Crystal record: LiCuVF6 (P312)

LiCuVF6 was derived from Li2TiF6 (P-31m) by replacing 50% of the Li by Na in an ordered pattern, then replacing Ti by V, then replacing Na by Cu.

VASP relaxed the cell in r2SCAN, with PBE PAW potentials (Li_sv, F, V_sv, Cu), a 520 eV cutoff, Gaussian smearing of 0.1 eV. That geometry also served for OFR2 (VASP). A copy was also relaxed with PBEsol (VASP) and the machine-learned potential CHGNet 0.3.0.

Computing times, on virtual CPUs of a shared Intel Xeon server
Method | k-points | One run
r2SCAN (VASP) | 7×7×7 | 5.5 min on 6 CPUs
PBEsol (VASP) | 7×7×7 | 2.4 min on 4 CPUs
OFR2 (VASP) | 7×7×7 | 4.4 min on 2 CPUs
HSE06 (VASP) | 4×4×4 | 18 min on 16 CPUs
CHGNet 0.3.0 | n/a | under 1 s on 1 CPU
One run is the wall time to compute the 9-atom cell from scratch, at fixed geometry with those k-points, plus any analysis of its bands, orbitals and charges, which differs between methods.

r2SCAN tends to overstate a metal's moments. r2SCAN often misses the gap of magnetic compounds like this one. OFR2 is an orbital-free form of r2SCAN, made for metals, which takes the density's Laplacian in place of the kinetic energy density. The density of states is a broadened average over interpolated bands, and can be 20% or more from the value at the Fermi level itself. The spins were started parallel, and another order may lie lower.

data_LiCuVF6
_symmetry_space_group_name_H-M 'P312'
_symmetry_Int_Tables_number 149
_cell_length_a 4.942
_cell_length_b 4.942
_cell_length_c 4.457
_cell_angle_alpha 90
_cell_angle_beta 90
_cell_angle_gamma 120
loop_
_atom_site_label
_atom_site_fract_x
_atom_site_fract_y
_atom_site_fract_z
Cu1 0.3333 0.6667 0
Li1 0.6667 0.3333 0
F1 0.3209 0.0091 0.2513
V1 0 0 0.5

Property | Method and value
Formation energy (eV/atom) | PBEsol gives −2.480
Spin moment per atom (μB) | PBEsol gives 0.11, OFR2 gives 0.11
Volume per atom (Å³) | PBEsol gives 10.51, CHGNet 0.3.0 gives 11.06
Bulk modulus (GPa) | CHGNet 0.3.0 gives 76
Density of states at E_F (states/eV per atom) | PBEsol gives 0.68, OFR2 gives 0.39

PBEsol+DMFT in the program w2dynamics has no result, as it moved more charge than its fixed density allows.

At 0 K, CHGNet 0.3.0 finds no imaginary vibration in a supercell of 72 atoms.